Hexagonal UCuSb from first principles

This crystal was built from UPdSb (P63/mmc) by replacing Pd by Cu.

How was it computed?
PBEsol: plane-wave DFT, gave the structure
HSE06: hybrid DFT, at the PBEsol geometry

Computing times, on virtual CPUs of a shared AMD EPYC server
Method | k-points | One run
PBEsol | 8×8×6 | 1.8 min on 1 CPU
r2SCAN | 8×8×6 | 2.3 min on 1 CPU
HSE06 | 7×7×5 | 2 min on 16 CPUs
One run is the wall time to compute the 6-atom cell from scratch, at fixed geometry with those k-points, plus any analysis of its bands, orbitals and charges, which differs between methods.

In compounds of U, Np and Pu the orbital moment opposes the spin and is usually the larger, so a spin moment doesn't compare with a measured moment. Several 5f metals to which DFT gives moments, such as δ-Pu and UAl2, really have no magnetic order. Spin-orbit coupling is strong in a 5f shell, and a method leaves it out unless its name or settings say otherwise. Spin-orbit coupling splits 5f bands by about 1 eV, so the gaps, masses and densities of states of a method without it are rough. PBEsol: Without a Hubbard U, the 5f levels lie too near the Fermi level, and PBEsol's volumes for magnetic 5f compounds are typically 4 to 5% below the measured ones. HSE06: A partly filled 5f shell can settle in one of several states, which need not be the lowest, nor the same in every cell. HSE06 tends to make a metal's bands too wide and its moments too large, so a GGA is often nearer to measurement. The density of states is a broadened average over interpolated bands, and can be 20% or more from the value at the Fermi level itself. Bulk UCuSb was computed with parallel spins. At its relaxed geometry under PBEsol, the lower of two antiparallel starts ends about 20 meV per magnetic atom higher, and no other order was tried. A review of the runs doubts the volume per atom and density of states, as this method may have relaxed the cell to another structure than the given one.

What does the calculation predict?
Method | Formation energy (eV/atom) | Spin moment per atom (μB) | Volume per atom (Å³) | Density of states at E_F (states/eV per atom)
PBEsol | −0.054 | 0.82 | 19.17 | 1.35
HSE06 | n/a | 0.99 | n/a | 0.46

It has no band gap in PBEsol, and the states at the Fermi level are mainly U f. It has none in HSE06 either.

What is known of its stability?
At 0 K, PBEsol finds it unstable against strain.

Where are the atoms?
{"space_group": "P63/mmc (No. 194)", "abc_angstrom": [4.879, 4.879, 5.579], "angles": [90, 90, 120], "sites": [["Cu", "2d", 0.6667, 0.3333, 0.25], ["Sb", "2c", 0.3333, 0.6667, 0.25], ["U", "2a", 0, 0, 0]]}